Relaxed structures: Nb3Pt

In Nb3Pt, every Nb atom was replaced by Hf or W. Each began in the structure of Nb3Pt, and the atoms and the lattice relaxed within its symmetry.

Nb3Pt (Pm-3n), relaxed in r2SCAN-L (VASP):
{"group": "Pm-3n", "cell": {"a": 5.185}, "sites": [["Nb", "6c", 0, 0.5, 0.25], ["Pt", "2a", 0, 0, 0]]}

Nb3Pt (Pm-3n), relaxed in TPSS (VASP):
{"group": "Pm-3n", "cell": {"a": 5.187}, "sites": [["Nb", "6c", 0, 0.5, 0.25], ["Pt", "2a", 0, 0, 0]]}

Nb3Pt (Pm-3n), relaxed in sX-LDA (VASP):
{"group": "Pm-3n", "cell": {"a": 5.118}, "sites": [["Nb", "6c", 0, 0.5, 0.25], ["Pt", "2a", 0, 0, 0]]}

Nb3Pt (Pm-3n), relaxed in HSE06 (VASP):
{"group": "Pm-3n", "cell": {"a": 5.146}, "sites": [["Nb", "6c", 0, 0.5, 0.25], ["Pt", "2a", 0, 0, 0]]}

Hf3Pt (Pm-3n), relaxed in PBEsol (VASP):
{"group": "Pm-3n", "cell": {"a": 5.328}, "sites": [["Hf", "6c", 0, 0.5, 0.25], ["Pt", "2a", 0, 0, 0]]}

Hf3Pt (Pm-3n), relaxed in r2SCAN-L (VASP):
{"group": "Pm-3n", "cell": {"a": 5.39}, "sites": [["Hf", "6c", 0, 0.5, 0.25], ["Pt", "2a", 0, 0, 0]]}

Hf3Pt (Pm-3n), relaxed in TPSS (VASP):
{"group": "Pm-3n", "cell": {"a": 5.365}, "sites": [["Hf", "6c", 0, 0.5, 0.25], ["Pt", "2a", 0, 0, 0]]}

Hf3Pt (Pm-3n), relaxed in sX-LDA (VASP):
{"group": "Pm-3n", "cell": {"a": 5.266}, "sites": [["Hf", "6c", 0, 0.5, 0.25], ["Pt", "2a", 0, 0, 0]]}

Hf3Pt (Pm-3n), relaxed in HSE06 (VASP):
{"group": "Pm-3n", "cell": {"a": 5.365}, "sites": [["Hf", "6c", 0, 0.5, 0.25], ["Pt", "2a", 0, 0, 0]]}

W3Pt (Pm-3n), relaxed in r2SCAN (VASP):
{"group": "Pm-3n", "cell": {"a": 5.014}, "sites": [["Pt", "2a", 0, 0, 0], ["W", "6c", 0, 0.5, 0.25]]}

W3Pt (Pm-3n), relaxed in r2SCAN-L (VASP):
{"group": "Pm-3n", "cell": {"a": 5.033}, "sites": [["Pt", "2a", 0, 0, 0], ["W", "6c", 0, 0.5, 0.25]]}

W3Pt (Pm-3n), relaxed in TPSS (VASP):
{"group": "Pm-3n", "cell": {"a": 4.992}, "sites": [["Pt", "2a", 0, 0, 0], ["W", "6c", 0, 0.5, 0.25]]}

W3Pt (Pm-3n), relaxed in HSE06 (VASP):
{"group": "Pm-3n", "cell": {"a": 4.993}, "sites": [["Pt", "2a", 0, 0, 0], ["W", "6c", 0, 0.5, 0.25]]}

W3Pt (Pm-3n), held on the lattice of Nb3Pt, relaxed in r2SCAN (VASP):
{"group": "Pm-3n", "cell": {"a": 5.169}, "sites": [["Pt", "2a", 0, 0, 0], ["W", "6c", 0, 0.5, 0.25]]}

W3Pt (Pm-3n), held on the lattice of Nb3Pt, relaxed in PBEsol (VASP):
{"group": "Pm-3n", "cell": {"a": 5.128}, "sites": [["Pt", "2a", 0, 0, 0], ["W", "6c", 0, 0.5, 0.25]]}

W3Pt (Pm-3n), held on the lattice of Nb3Pt, relaxed in r2SCAN-L (VASP):
{"group": "Pm-3n", "cell": {"a": 5.185}, "sites": [["Pt", "2a", 0, 0, 0], ["W", "6c", 0, 0.5, 0.25]]}

W3Pt (Pm-3n), held on the lattice of Nb3Pt, relaxed in TPSS (VASP):
{"group": "Pm-3n", "cell": {"a": 5.187}, "sites": [["Pt", "2a", 0, 0, 0], ["W", "6c", 0, 0.5, 0.25]]}

W3Pt (Pm-3n), held on the lattice of Nb3Pt, relaxed in HSE06 (VASP):
{"group": "Pm-3n", "cell": {"a": 5.146}, "sites": [["Pt", "2a", 0, 0, 0], ["W", "6c", 0, 0.5, 0.25]]}
